Relaxed structures: ZrTeHI

In ZrTeHI, every I atom was replaced by Cl or Br. Each began in the structure of ZrTeHI, and the atoms and the lattice relaxed within its symmetry.

ZrTeHI (R3m), relaxed in BEEF-vdW (VASP):
{"group": "R3m", "cell": {"a": 3.797, "c": 23.652}, "sites": [["H", "3a", 0, 0, 0.3353], ["I", "3a", 0, 0, 0.7554], ["Te", "3a", 0, 0, 0.584], ["Zr", "3a", 0, 0, 0.9998]]}

ZrTeHI (R3m), relaxed in HSE06+D3 (VASP):
{"group": "R3m", "cell": {"a": 3.74, "c": 22.575}, "sites": [["H", "3a", 0, 0, 0.3353], ["I", "3a", 0, 0, 0.7579], ["Te", "3a", 0, 0, 0.5814], ["Zr", "3a", 0, 0, 0.9998]]}

ZrTeHCl (R3m), relaxed in rVV10 (our DFT code):
{"group": "R3m", "cell": {"a": 3.67, "c": 20.981}, "sites": [["Cl", "3a", 0, 0, 0.2451], ["H", "3a", 0, 0, 0.6622], ["Te", "3a", 0, 0, 0.4241], ["Zr", "3a", 0, 0, 0.9942]]}

ZrTeHCl (R3m), relaxed in BEEF-vdW (VASP):
{"group": "R3m", "cell": {"a": 3.659, "c": 22.26}, "sites": [["Cl", "3a", 0, 0, 0.2501], ["H", "3a", 0, 0, 0.6627], ["Te", "3a", 0, 0, 0.4183], ["Zr", "3a", 0, 0, 0.9946]]}

ZrTeHCl (R3m), relaxed in HSE06+D3 (VASP):
{"group": "R3m", "cell": {"a": 3.609, "c": 21.441}, "sites": [["Cl", "3a", 0, 0, 0.7515], ["H", "3a", 0, 0, 0.3373], ["Te", "3a", 0, 0, 0.58], ["Zr", "3a", 0, 0, 0.0056]]}

ZrTeHBr (R3m), relaxed in rVV10 (our DFT code):
{"group": "R3m", "cell": {"a": 3.717, "c": 21.668}, "sites": [["Br", "3a", 0, 0, 0.2423], ["H", "3a", 0, 0, 0.6635], ["Te", "3a", 0, 0, 0.4228], ["Zr", "3a", 0, 0, 0.997]]}

ZrTeHBr (R3m), relaxed in BEEF-vdW (VASP):
{"group": "R3m", "cell": {"a": 3.707, "c": 23.033}, "sites": [["Br", "3a", 0, 0, 0.7522], ["H", "3a", 0, 0, 0.3362], ["Te", "3a", 0, 0, 0.5831], ["Zr", "3a", 0, 0, 0.0028]]}

ZrTeHBr (R3m), relaxed in HSE06+D3 (VASP):
{"group": "R3m", "cell": {"a": 3.654, "c": 21.989}, "sites": [["Br", "3a", 0, 0, 0.2455], ["H", "3a", 0, 0, 0.6638], ["Te", "3a", 0, 0, 0.4193], ["Zr", "3a", 0, 0, 0.997]]}

ZrTeHBr (R3m), relaxed in LDA (CP2K):
{"group": "R3m", "cell": {"a": 3.615, "c": 21.218}, "sites": [["Br", "3a", 0, 0, 0.7571], ["H", "3a", 0, 0, 0.3358], ["Te", "3a", 0, 0, 0.5779], ["Zr", "3a", 0, 0, 0.0037]]}

ZrTeHBr (R3m), held on the lattice of ZrTeHI, relaxed in r2SCAN+D3(BJ) (our DFT code):
{"group": "R3m", "cell": {"a": 3.765, "c": 22.421}, "sites": [["Br", "3a", 0, 0, 0.2475], ["H", "3a", 0, 0, 0.6634], ["Te", "3a", 0, 0, 0.4174], ["Zr", "3a", 0, 0, 0.9973]]}

ZrTeHBr (R3m), held on the lattice of ZrTeHI, relaxed in rVV10 (our DFT code):
{"group": "R3m", "cell": {"a": 3.807, "c": 22.479}, "sites": [["Br", "3a", 0, 0, 0.2462], ["H", "3a", 0, 0, 0.6634], ["Te", "3a", 0, 0, 0.4187], ["Zr", "3a", 0, 0, 0.9972]]}

ZrTeHBr (R3m), held on the lattice of ZrTeHI, relaxed in BEEF-vdW (VASP):
{"group": "R3m", "cell": {"a": 3.797, "c": 23.651}, "sites": [["Br", "3a", 0, 0, 0.7491], ["H", "3a", 0, 0, 0.3363], ["Te", "3a", 0, 0, 0.5863], ["Zr", "3a", 0, 0, 0.0027]]}

ZrTeHBr (R3m), held on the lattice of ZrTeHI, relaxed in HSE06+D3 (VASP):
{"group": "R3m", "cell": {"a": 3.739, "c": 22.523}, "sites": [["Br", "3a", 0, 0, 0.2484], ["H", "3a", 0, 0, 0.6636], ["Te", "3a", 0, 0, 0.4164], ["Zr", "3a", 0, 0, 0.9972]]}
